Relaxed structures: Ba2LaTaO6

The amount of F in Ba2LaTaO6 was varied, by putting it in place of one O atom in cells of 40 and 10 atoms. In each cell the atoms and the lattice relaxed.

F substituting for O in Ba2LaTaO6 (R-3), 4.17% F, relaxed in PBEsol:
40
Lattice="-6.1433 3.5279 -4.902 6.1235 3.418 -4.9563 0.0847 -7.023 -4.984" pbc="T T T"
Ta 3.139 -1.844 -12.381
O -2.756 -0.051 -11.396
O 1.546 -2.207 -11.225
Ba -0.027 -0.04 -11.161
O 4.299 -2.773 -11.038
O -1.842 -2.716 -11.005
O 1.167 2.477 -10.995
La -3.03 1.724 -9.865
La -0.031 6.937 -9.849
O -0.997 0.916 -8.826
Ba 3.208 -1.951 -8.697
Ba -3.011 -1.841 -8.713
Ba 0.062 3.445 -8.679
F 1.729 0.272 -8.567
O -4.488 0.394 -8.523
O -1.49 5.639 -8.501
O 5.892 -1.838 -8.415
O -0.215 -1.733 -8.373
O 2.779 3.421 -8.35
Ta 6.159 -0.102 -7.453
Ta -3.085 5.227 -7.374
Ta -0.106 -0.047 -7.333
O 0.384 1.72 -6.567
O -2.703 -3.493 -6.486
O 4.53 -0.483 -6.353
O -5.849 1.747 -6.428
O 1.538 -5.736 -6.324
O -1.65 -0.322 -6.29
Ba 0.03 -3.534 -6.176
O 1.178 -0.923 -6.099
Ba 3.055 1.738 -6.135
Ba -3.183 1.864 -6.116
La -3 -1.718 -4.972
La -0.01 3.466 -4.938
O -1.106 -2.557 -3.86
O 1.886 2.62 -3.817
O -4.241 2.688 -3.782
Ba 0.09 -0.052 -3.652
O -1.461 2.142 -3.584
O 2.801 -0.047 -3.424

F substituting for O in Ba2LaTaO6 (R-3), 16.7% F, relaxed in PBEsol:
10
Lattice="2.9597 1.793 4.9429 -3.2487 1.8659 5.0965 -0.0826 -3.4031 4.9284" pbc="T T T"
Ba -0.22 0.122 3.79
O -1.186 1.096 6.062
F 1.557 0.534 6.447
O -0.384 -1.592 6.451
Ta -0.321 0.093 7.564
O -1.939 -0.275 8.524
O 0.003 1.844 8.524
O 0.918 -0.813 8.838
La -3.283 -1.5 9.989
Ba -0.149 0.103 11.191
